Relaxed structures: GaB2P3

Hydrostatic pressure was applied to GaB2P3. The atoms and the lattice relaxed at each pressure.

GaB2P3 (P3m1), relaxed in LDA (Quantum ESPRESSO):
{"group": "P3m1", "cell": {"a": 3.369, "c": 8.454}, "sites": [["B", "1b", "1/3", "2/3", 0.653], ["B", "1c", "2/3", "1/3", 0.35], ["Ga", "1a", 0, 0, 0.0053], ["P", "1a", 0, 0, 0.2783], ["P", "1b", "1/3", "2/3", 0.8827], ["P", "1c", "2/3", "1/3", 0.5808]]}

GaB2P3 (P3m1), relaxed in vdW-DF3-opt2 (Quantum ESPRESSO):
{"group": "P3m1", "cell": {"a": 3.415, "c": 8.548}, "sites": [["B", "1b", "1/3", "2/3", 0.6536], ["B", "1c", "2/3", "1/3", 0.3502], ["Ga", "1a", 0, 0, 0.0042], ["P", "1a", 0, 0, 0.2777], ["P", "1b", "1/3", "2/3", 0.8834], ["P", "1c", "2/3", "1/3", 0.5809]]}

GaB2P3 (P3m1), relaxed in LAK (VASP):
{"group": "P3m1", "cell": {"a": 3.442, "c": 8.594}, "sites": [["B", "1b", "1/3", "2/3", 0.6545], ["B", "1c", "2/3", "1/3", 0.351], ["Ga", "1a", 0, 0, 0.0024], ["P", "1a", 0, 0, 0.2777], ["P", "1b", "1/3", "2/3", 0.8833], ["P", "1c", "2/3", "1/3", 0.581]]}

GaB2P3 (P3m1), at 4 GPa, relaxed in r2SCAN (VASP):
{"group": "P3m1", "cell": {"a": 3.375, "c": 8.454}, "sites": [["B", "1b", "1/3", "2/3", 0.6534], ["B", "1c", "2/3", "1/3", 0.3499], ["Ga", "1a", 0, 0, 0.0048], ["P", "1a", 0, 0, 0.2776], ["P", "1b", "1/3", "2/3", 0.8834], ["P", "1c", "2/3", "1/3", 0.5808]]}

GaB2P3 (P3m1), at 4 GPa, relaxed in PBEsol (VASP):
{"group": "P3m1", "cell": {"a": 3.353, "c": 8.449}, "sites": [["B", "1b", "1/3", "2/3", 0.6524], ["B", "1c", "2/3", "1/3", 0.3499], ["Ga", "1a", 0, 0, 0.0065], ["P", "1a", 0, 0, 0.2787], ["P", "1b", "1/3", "2/3", 0.8818], ["P", "1c", "2/3", "1/3", 0.5807]]}

GaB2P3 (P3m1), at 4 GPa, relaxed in LDA (Quantum ESPRESSO):
{"group": "P3m1", "cell": {"a": 3.326, "c": 8.41}, "sites": [["B", "1b", "1/3", "2/3", 0.652], ["B", "1c", "2/3", "1/3", 0.35], ["Ga", "1a", 0, 0, 0.0073], ["P", "1a", 0, 0, 0.279], ["P", "1b", "1/3", "2/3", 0.8812], ["P", "1c", "2/3", "1/3", 0.5804]]}

GaB2P3 (P3m1), at 4 GPa, relaxed in vdW-DF3-opt2 (Quantum ESPRESSO):
{"group": "P3m1", "cell": {"a": 3.376, "c": 8.478}, "sites": [["B", "1b", "1/3", "2/3", 0.6529], ["B", "1c", "2/3", "1/3", 0.3499], ["Ga", "1a", 0, 0, 0.0056], ["P", "1a", 0, 0, 0.278], ["P", "1b", "1/3", "2/3", 0.8827], ["P", "1c", "2/3", "1/3", 0.5808]]}

GaB2P3 (P3m1), at 4 GPa, relaxed in LAK (VASP):
{"group": "P3m1", "cell": {"a": 3.4, "c": 8.523}, "sites": [["B", "1b", "1/3", "2/3", 0.6537], ["B", "1c", "2/3", "1/3", 0.3505], ["Ga", "1a", 0, 0, 0.0044], ["P", "1a", 0, 0, 0.278], ["P", "1b", "1/3", "2/3", 0.8827], ["P", "1c", "2/3", "1/3", 0.5807]]}

GaB2P3 (P3m1), at 8 GPa, relaxed in r2SCAN (VASP):
{"group": "P3m1", "cell": {"a": 3.342, "c": 8.392}, "sites": [["B", "1b", "1/3", "2/3", 0.653], ["B", "1c", "2/3", "1/3", 0.3497], ["Ga", "1a", 0, 0, 0.0058], ["P", "1a", 0, 0, 0.2778], ["P", "1b", "1/3", "2/3", 0.8829], ["P", "1c", "2/3", "1/3", 0.5808]]}

GaB2P3 (P3m1), at 8 GPa, relaxed in PBEsol (VASP):
{"group": "P3m1", "cell": {"a": 3.31, "c": 8.414}, "sites": [["B", "1b", "1/3", "2/3", 0.6515], ["B", "1c", "2/3", "1/3", 0.35], ["Ga", "1a", 0, 0, 0.0088], ["P", "1a", 0, 0, 0.2794], ["P", "1b", "1/3", "2/3", 0.8801], ["P", "1c", "2/3", "1/3", 0.5802]]}

GaB2P3 (P3m1), at 8 GPa, relaxed in LDA (Quantum ESPRESSO):
{"group": "P3m1", "cell": {"a": 3.297, "c": 8.345}, "sites": [["B", "1b", "1/3", "2/3", 0.6517], ["B", "1c", "2/3", "1/3", 0.3497], ["Ga", "1a", 0, 0, 0.0081], ["P", "1a", 0, 0, 0.2791], ["P", "1b", "1/3", "2/3", 0.881], ["P", "1c", "2/3", "1/3", 0.5805]]}

GaB2P3 (P3m1), at 8 GPa, relaxed in vdW-DF3-opt2 (Quantum ESPRESSO):
{"group": "P3m1", "cell": {"a": 3.34, "c": 8.416}, "sites": [["B", "1b", "1/3", "2/3", 0.6523], ["B", "1c", "2/3", "1/3", 0.3497], ["Ga", "1a", 0, 0, 0.0068], ["P", "1a", 0, 0, 0.2784], ["P", "1b", "1/3", "2/3", 0.882], ["P", "1c", "2/3", "1/3", 0.5807]]}

GaB2P3 (P3m1), at 8 GPa, relaxed in LAK (VASP):
{"group": "P3m1", "cell": {"a": 3.367, "c": 8.459}, "sites": [["B", "1b", "1/3", "2/3", 0.6533], ["B", "1c", "2/3", "1/3", 0.3505], ["Ga", "1a", 0, 0, 0.0049], ["P", "1a", 0, 0, 0.2782], ["P", "1b", "1/3", "2/3", 0.8822], ["P", "1c", "2/3", "1/3", 0.5808]]}

GaB2P3 (P3m1), at 16 GPa, relaxed in r2SCAN (VASP):
{"group": "P3m1", "cell": {"a": 3.283, "c": 8.293}, "sites": [["B", "1b", "1/3", "2/3", 0.652], ["B", "1c", "2/3", "1/3", 0.3495], ["Ga", "1a", 0, 0, 0.0079], ["P", "1a", 0, 0, 0.2785], ["P", "1b", "1/3", "2/3", 0.8816], ["P", "1c", "2/3", "1/3", 0.5806]]}

GaB2P3 (P3m1), at 16 GPa, relaxed in PBEsol (VASP):
{"group": "P3m1", "cell": {"a": 3.232, "c": 8.373}, "sites": [["B", "1b", "1/3", "2/3", 0.6502], ["B", "1c", "2/3", "1/3", 0.3504], ["Ga", "1a", 0, 0, 0.0129], ["P", "1a", 0, 0, 0.2804], ["P", "1b", "1/3", "2/3", 0.8768], ["P", "1c", "2/3", "1/3", 0.5792]]}

GaB2P3 (P3m1), at 16 GPa, relaxed in LDA (Quantum ESPRESSO):
{"group": "P3m1", "cell": {"a": 3.215, "c": 8.325}, "sites": [["B", "1b", "1/3", "2/3", 0.6503], ["B", "1c", "2/3", "1/3", 0.3503], ["Ga", "1a", 0, 0, 0.0128], ["P", "1a", 0, 0, 0.2804], ["P", "1b", "1/3", "2/3", 0.877], ["P", "1c", "2/3", "1/3", 0.5792]]}

GaB2P3 (P3m1), at 16 GPa, relaxed in vdW-DF3-opt2 (Quantum ESPRESSO):
{"group": "P3m1", "cell": {"a": 3.254, "c": 8.386}, "sites": [["B", "1b", "1/3", "2/3", 0.6508], ["B", "1c", "2/3", "1/3", 0.3503], ["Ga", "1a", 0, 0, 0.0117], ["P", "1a", 0, 0, 0.2796], ["P", "1b", "1/3", "2/3", 0.8781], ["P", "1c", "2/3", "1/3", 0.5795]]}

GaB2P3 (P3m1), at 16 GPa, relaxed in LAK (VASP):
{"group": "P3m1", "cell": {"a": 3.31, "c": 8.347}, "sites": [["B", "1b", "1/3", "2/3", 0.6526], ["B", "1c", "2/3", "1/3", 0.3502], ["Ga", "1a", 0, 0, 0.0063], ["P", "1a", 0, 0, 0.2787], ["P", "1b", "1/3", "2/3", 0.8813], ["P", "1c", "2/3", "1/3", 0.5809]]}
